Relaxed structures: Hf2ZrSe3Te3

In Hf2ZrSe3Te3, every Zr atom was replaced by Mo or W. Each began in the structure of Hf2ZrSe3Te3, and the atoms and the lattice relaxed within its symmetry.

Hf2ZrSe3Te3 (P3m1), relaxed in r2SCAN+rVV10 (VASP):
{"group": "P3m1", "cell": {"a": 3.85, "c": 19.641}, "sites": [["Hf", "1a", 0, 0, 0.3318], ["Hf", "1a", 0, 0, 0.9965], ["Se", "1b", "1/3", "2/3", 0.4089], ["Se", "1c", "2/3", "1/3", 0.2548], ["Se", "1c", "2/3", "1/3", 0.9217], ["Te", "1b", "1/3", "2/3", 0.0898], ["Te", "1b", "1/3", "2/3", 0.7593], ["Te", "1c", "2/3", "1/3", 0.5717], ["Zr", "1a", 0, 0, 0.6655]]}

Hf2ZrSe3Te3 (P3m1), relaxed in vdW-DF3-opt1 (Quantum ESPRESSO):
{"group": "P3m1", "cell": {"a": 3.8, "c": 19.342}, "sites": [["Hf", "1a", 0, 0, 0.3319], ["Hf", "1a", 0, 0, 0.9965], ["Se", "1b", "1/3", "2/3", 0.4117], ["Se", "1c", "2/3", "1/3", 0.2522], ["Se", "1c", "2/3", "1/3", 0.9191], ["Te", "1b", "1/3", "2/3", 0.0927], ["Te", "1b", "1/3", "2/3", 0.7616], ["Te", "1c", "2/3", "1/3", 0.5691], ["Zr", "1a", 0, 0, 0.6652]]}

Hf2ZrSe3Te3 (P3m1), relaxed in LDA (SIESTA):
{"group": "P3m1", "cell": {"a": 3.761, "c": 18.873}, "sites": [["Hf", "1a", 0, 0, 0.3316], ["Hf", "1a", 0, 0, 0.997], ["Se", "1b", "1/3", "2/3", 0.4131], ["Se", "1c", "2/3", "1/3", 0.2502], ["Se", "1c", "2/3", "1/3", 0.9178], ["Te", "1b", "1/3", "2/3", 0.0948], ["Te", "1b", "1/3", "2/3", 0.7635], ["Te", "1c", "2/3", "1/3", 0.5669], ["Zr", "1a", 0, 0, 0.6651]]}

Hf2MoSe3Te3 (P3m1), unstable to distortion according to a learned potential, relaxed in r2SCAN+rVV10 (VASP):
{"group": "P3m1", "cell": {"a": 3.72, "c": 19.628}, "sites": [["Hf", "1a", 0, 0, 0.3346], ["Hf", "1a", 0, 0, 0.9937], ["Mo", "1a", 0, 0, 0.6656], ["Se", "1b", "1/3", "2/3", 0.4149], ["Se", "1c", "2/3", "1/3", 0.2547], ["Se", "1c", "2/3", "1/3", 0.9155], ["Te", "1b", "1/3", "2/3", 0.0897], ["Te", "1b", "1/3", "2/3", 0.7541], ["Te", "1c", "2/3", "1/3", 0.5771]]}

Hf2MoSe3Te3 (P3m1), unstable to distortion according to a learned potential, relaxed in rev-vdW-DF2 (VASP):
{"group": "P3m1", "cell": {"a": 3.686, "c": 19.466}, "sites": [["Hf", "1a", 0, 0, 0.3351], ["Hf", "1a", 0, 0, 0.9934], ["Mo", "1a", 0, 0, 0.6652], ["Se", "1b", "1/3", "2/3", 0.418], ["Se", "1c", "2/3", "1/3", 0.2527], ["Se", "1c", "2/3", "1/3", 0.9125], ["Te", "1b", "1/3", "2/3", 0.0926], ["Te", "1b", "1/3", "2/3", 0.756], ["Te", "1c", "2/3", "1/3", 0.5744]]}

Hf2MoSe3Te3 (P3m1), unstable to distortion according to a learned potential, relaxed in vdW-DF3-opt1 (Quantum ESPRESSO):
{"group": "P3m1", "cell": {"a": 3.674, "c": 19.322}, "sites": [["Hf", "1a", 0, 0, 0.3352], ["Hf", "1a", 0, 0, 0.9934], ["Mo", "1a", 0, 0, 0.6651], ["Se", "1b", "1/3", "2/3", 0.4183], ["Se", "1c", "2/3", "1/3", 0.2526], ["Se", "1c", "2/3", "1/3", 0.9123], ["Te", "1b", "1/3", "2/3", 0.093], ["Te", "1b", "1/3", "2/3", 0.7564], ["Te", "1c", "2/3", "1/3", 0.5737]]}

Hf2MoSe3Te3 (P3m1), unstable to distortion according to a learned potential, relaxed in LDA (SIESTA):
{"group": "P3m1", "cell": {"a": 3.64, "c": 18.905}, "sites": [["Hf", "1a", 0, 0, 0.3344], ["Hf", "1a", 0, 0, 0.9943], ["Mo", "1a", 0, 0, 0.665], ["Se", "1b", "1/3", "2/3", 0.4191], ["Se", "1c", "2/3", "1/3", 0.2503], ["Se", "1c", "2/3", "1/3", 0.9116], ["Te", "1b", "1/3", "2/3", 0.0953], ["Te", "1b", "1/3", "2/3", 0.7583], ["Te", "1c", "2/3", "1/3", 0.5716]]}

Hf2WSe3Te3 (P3m1), unstable to distortion according to a learned potential, relaxed in rev-vdW-DF2 (VASP) (doubtful: two programs disagree under rev-vdW-DF2):
{"group": "P3m1", "cell": {"a": 3.692, "c": 19.465}, "sites": [["Hf", "1a", 0, 0, 0.3349], ["Hf", "1a", 0, 0, 0.9936], ["Se", "1b", "1/3", "2/3", 0.4178], ["Se", "1c", "2/3", "1/3", 0.2527], ["Se", "1c", "2/3", "1/3", 0.9128], ["Te", "1b", "1/3", "2/3", 0.0926], ["Te", "1b", "1/3", "2/3", 0.7557], ["Te", "1c", "2/3", "1/3", 0.5747], ["W", "1a", 0, 0, 0.6652]]}

Hf2WSe3Te3 (P3m1), unstable to distortion according to a learned potential, relaxed in vdW-DF3-opt1 (Quantum ESPRESSO):
{"group": "P3m1", "cell": {"a": 3.681, "c": 19.306}, "sites": [["Hf", "1a", 0, 0, 0.335], ["Hf", "1a", 0, 0, 0.9936], ["Se", "1b", "1/3", "2/3", 0.4181], ["Se", "1c", "2/3", "1/3", 0.2525], ["Se", "1c", "2/3", "1/3", 0.9125], ["Te", "1b", "1/3", "2/3", 0.093], ["Te", "1b", "1/3", "2/3", 0.7563], ["Te", "1c", "2/3", "1/3", 0.5739], ["W", "1a", 0, 0, 0.6651]]}

Hf2WSe3Te3 (P3m1), unstable to distortion according to a learned potential, relaxed in LDA (SIESTA):
{"group": "P3m1", "cell": {"a": 3.641, "c": 18.885}, "sites": [["Hf", "1a", 0, 0, 0.3345], ["Hf", "1a", 0, 0, 0.9942], ["Se", "1b", "1/3", "2/3", 0.4192], ["Se", "1c", "2/3", "1/3", 0.2504], ["Se", "1c", "2/3", "1/3", 0.9114], ["Te", "1b", "1/3", "2/3", 0.0952], ["Te", "1b", "1/3", "2/3", 0.7585], ["Te", "1c", "2/3", "1/3", 0.5716], ["W", "1a", 0, 0, 0.665]]}
